Relaxed structures: TiTa3Mo4

In TiTa3Mo4, one Ta atom in 12 (site 2 of 3) was replaced by Zr, Nb or Hf. All runs used one cell of 32 atoms, in which the atoms and the lattice relaxed.

TiTa3Mo4 (P4/mmm), relaxed in r2SCAN (our DFT code):
{"group": "P4/mmm", "cell": {"a": 4.529, "c": 6.402}, "sites": [["Mo", "4i", 0, 0.5, 0.2497], ["Ta", "1b", 0, 0, 0.5], ["Ta", "1c", 0.5, 0.5, 0], ["Ta", "1d", 0.5, 0.5, 0.5], ["Ti", "1a", 0, 0, 0]]}

TiTa3Mo4 (P4/mmm), relaxed in PBEsol (our DFT code):
{"group": "P4/mmm", "cell": {"a": 4.497, "c": 6.358}, "sites": [["Mo", "4i", 0, 0.5, 0.2493], ["Ta", "1b", 0, 0, 0.5], ["Ta", "1c", 0.5, 0.5, 0], ["Ta", "1d", 0.5, 0.5, 0.5], ["Ti", "1a", 0, 0, 0]]}

TiTa3Mo4 (P4/mmm), relaxed in BEEF-vdW (VASP):
{"group": "P4/mmm", "cell": {"a": 4.554, "c": 6.438}, "sites": [["Mo", "4i", 0, 0.5, 0.2492], ["Ta", "1b", 0, 0, 0.5], ["Ta", "1c", 0.5, 0.5, 0], ["Ta", "1d", 0.5, 0.5, 0.5], ["Ti", "1a", 0, 0, 0]]}

TiTa3Mo4 (P4/mmm), relaxed in HSE06 (our DFT code):
{"group": "P4/mmm", "cell": {"a": 4.516, "c": 6.385}, "sites": [["Mo", "4i", 0, 0.5, 0.2497], ["Ta", "1b", 0, 0, 0.5], ["Ta", "1c", 0.5, 0.5, 0], ["Ta", "1d", 0.5, 0.5, 0.5], ["Ti", "1a", 0, 0, 0]]}

Zr substituting for Ta (site 2 of 3) in TiTa3Mo4 (P4/mmm), 1 in 12, relaxed in r2SCAN (our DFT code):
{"group": "I4/mmm", "cell": {"a": 9.074, "c": 12.844}, "sites": [["Mo", "16n", 0, 0.2493, 0.1244], ["Mo", "16n", 0, 0.2529, 0.3732], ["Ta", "2a", 0, 0, 0], ["Ta", "4c", 0, 0.5, 0], ["Ta", "4d", 0, 0.5, 0.25], ["Ta", "4e", 0, 0, 0.2489], ["Ta", "8f", 0.25, 0.25, 0.25], ["Ti", "8h", 0.2487, 0.2487, 0], ["Zr", "2b", 0, 0, 0.5]]}

Zr substituting for Ta (site 2 of 3) in TiTa3Mo4 (P4/mmm), 1 in 12, relaxed in PBEsol (our DFT code):
{"group": "I4/mmm", "cell": {"a": 9.007, "c": 12.753}, "sites": [["Mo", "16n", 0, 0.2495, 0.1243], ["Mo", "16n", 0, 0.2525, 0.3737], ["Ta", "2a", 0, 0, 0], ["Ta", "4c", 0, 0.5, 0], ["Ta", "4d", 0, 0.5, 0.25], ["Ta", "4e", 0, 0, 0.2489], ["Ta", "8f", 0.25, 0.25, 0.25], ["Ti", "8h", 0.2488, 0.2488, 0], ["Zr", "2b", 0, 0, 0.5]]}

Zr substituting for Ta (site 2 of 3) in TiTa3Mo4 (P4/mmm), 1 in 12, relaxed in BEEF-vdW (VASP):
{"group": "I4/mmm", "cell": {"a": 9.124, "c": 12.915}, "sites": [["Mo", "16n", 0, 0.2494, 0.1242], ["Mo", "16n", 0, 0.2527, 0.3736], ["Ta", "2a", 0, 0, 0], ["Ta", "4c", 0, 0.5, 0], ["Ta", "4d", 0, 0.5, 0.25], ["Ta", "4e", 0, 0, 0.2489], ["Ta", "8f", 0.25, 0.25, 0.25], ["Ti", "8h", 0.2488, 0.2488, 0], ["Zr", "2b", 0, 0, 0.5]]}

Zr substituting for Ta (site 2 of 3) in TiTa3Mo4 (P4/mmm), 1 in 12, relaxed in HSE06 (our DFT code):
{"group": "I4/mmm", "cell": {"a": 9.047, "c": 12.807}, "sites": [["Mo", "16n", 0, 0.2492, 0.1243], ["Mo", "16n", 0, 0.2529, 0.3731], ["Ta", "2a", 0, 0, 0], ["Ta", "4c", 0, 0.5, 0], ["Ta", "4d", 0, 0.5, 0.25], ["Ta", "4e", 0, 0, 0.249], ["Ta", "8f", 0.25, 0.25, 0.25], ["Ti", "8h", 0.2488, 0.2488, 0], ["Zr", "2b", 0, 0, 0.5]]}

Nb substituting for Ta (site 2 of 3) in TiTa3Mo4 (P4/mmm), 1 in 12, relaxed in r2SCAN (our DFT code):
{"group": "I4/mmm", "cell": {"a": 9.057, "c": 12.804}, "sites": [["Mo", "16n", 0, 0.2495, 0.1247], ["Mo", "16n", 0, 0.2502, 0.375], ["Nb", "2a", 0, 0, 0], ["Ta", "2b", 0, 0, 0.5], ["Ta", "4c", 0, 0.5, 0], ["Ta", "4d", 0, 0.5, 0.25], ["Ta", "4e", 0, 0, 0.2507], ["Ta", "8f", 0.25, 0.25, 0.25], ["Ti", "8h", 0.249, 0.249, 0.5]]}

Nb substituting for Ta (site 2 of 3) in TiTa3Mo4 (P4/mmm), 1 in 12, relaxed in PBEsol (our DFT code):
{"group": "I4/mmm", "cell": {"a": 8.993, "c": 12.714}, "sites": [["Mo", "16n", 0, 0.2496, 0.1245], ["Mo", "16n", 0, 0.2502, 0.3753], ["Nb", "2a", 0, 0, 0], ["Ta", "2b", 0, 0, 0.5], ["Ta", "4c", 0, 0.5, 0], ["Ta", "4d", 0, 0.5, 0.25], ["Ta", "4e", 0, 0, 0.2506], ["Ta", "8f", 0.25, 0.25, 0.25], ["Ti", "8h", 0.2493, 0.2493, 0.5]]}

Nb substituting for Ta (site 2 of 3) in TiTa3Mo4 (P4/mmm), 1 in 12, relaxed in BEEF-vdW (VASP):
{"group": "I4/mmm", "cell": {"a": 9.107, "c": 12.875}, "sites": [["Mo", "16n", 0, 0.2495, 0.1244], ["Mo", "16n", 0, 0.2502, 0.3753], ["Nb", "2a", 0, 0, 0], ["Ta", "2b", 0, 0, 0.5], ["Ta", "4c", 0, 0.5, 0], ["Ta", "4d", 0, 0.5, 0.25], ["Ta", "4e", 0, 0, 0.2507], ["Ta", "8f", 0.25, 0.25, 0.25], ["Ti", "8h", 0.2492, 0.2492, 0.5]]}

Nb substituting for Ta (site 2 of 3) in TiTa3Mo4 (P4/mmm), 1 in 12, relaxed in HSE06 (our DFT code):
{"group": "I4/mmm", "cell": {"a": 9.031, "c": 12.767}, "sites": [["Mo", "16n", 0, 0.2492, 0.1245], ["Mo", "16n", 0, 0.2504, 0.3749], ["Nb", "2a", 0, 0, 0], ["Ta", "2b", 0, 0, 0.5], ["Ta", "4c", 0, 0.5, 0], ["Ta", "4d", 0, 0.5, 0.25], ["Ta", "4e", 0, 0, 0.2507], ["Ta", "8f", 0.25, 0.25, 0.25], ["Ti", "8h", 0.2488, 0.2488, 0.5]]}

Hf substituting for Ta (site 2 of 3) in TiTa3Mo4 (P4/mmm), 1 in 12, relaxed in r2SCAN (our DFT code):
{"group": "I4/mmm", "cell": {"a": 9.072, "c": 12.835}, "sites": [["Hf", "2b", 0, 0, 0.5], ["Mo", "16n", 0, 0.2492, 0.1244], ["Mo", "16n", 0, 0.2531, 0.3733], ["Ta", "2a", 0, 0, 0], ["Ta", "4c", 0, 0.5, 0], ["Ta", "4d", 0, 0.5, 0.25], ["Ta", "4e", 0, 0, 0.2498], ["Ta", "8f", 0.25, 0.25, 0.25], ["Ti", "8h", 0.2498, 0.2498, 0]]}

Hf substituting for Ta (site 2 of 3) in TiTa3Mo4 (P4/mmm), 1 in 12, relaxed in PBEsol (our DFT code):
{"group": "I4/mmm", "cell": {"a": 9.005, "c": 12.747}, "sites": [["Hf", "2b", 0, 0, 0.5], ["Mo", "16n", 0, 0.2493, 0.1243], ["Mo", "16n", 0, 0.2527, 0.3737], ["Ta", "2a", 0, 0, 0], ["Ta", "4c", 0, 0.5, 0], ["Ta", "4d", 0, 0.5, 0.25], ["Ta", "4e", 0, 0, 0.2497], ["Ta", "8f", 0.25, 0.25, 0.25], ["Ti", "8h", 0.2497, 0.2497, 0]]}

Hf substituting for Ta (site 2 of 3) in TiTa3Mo4 (P4/mmm), 1 in 12, relaxed in BEEF-vdW (VASP):
{"group": "I4/mmm", "cell": {"a": 9.122, "c": 12.907}, "sites": [["Hf", "2b", 0, 0, 0.5], ["Mo", "16n", 0, 0.2493, 0.1242], ["Mo", "16n", 0, 0.2528, 0.3737], ["Ta", "2a", 0, 0, 0], ["Ta", "4c", 0, 0.5, 0], ["Ta", "4d", 0, 0.5, 0.25], ["Ta", "4e", 0, 0, 0.2498], ["Ta", "8f", 0.25, 0.25, 0.25], ["Ti", "8h", 0.2498, 0.2498, 0]]}

Hf substituting for Ta (site 2 of 3) in TiTa3Mo4 (P4/mmm), 1 in 12, relaxed in HSE06 (our DFT code):
{"group": "I4/mmm", "cell": {"a": 9.049, "c": 12.799}, "sites": [["Hf", "2b", 0, 0, 0.5], ["Mo", "16n", 0, 0.249, 0.1242], ["Mo", "16n", 0, 0.2534, 0.373], ["Ta", "2a", 0, 0, 0], ["Ta", "4c", 0, 0.5, 0], ["Ta", "4d", 0, 0.5, 0.25], ["Ta", "4e", 0, 0, 0.2499], ["Ta", "8f", 0.25, 0.25, 0.25], ["Ti", "8h", 0.25, 0.25, 0.5]]}
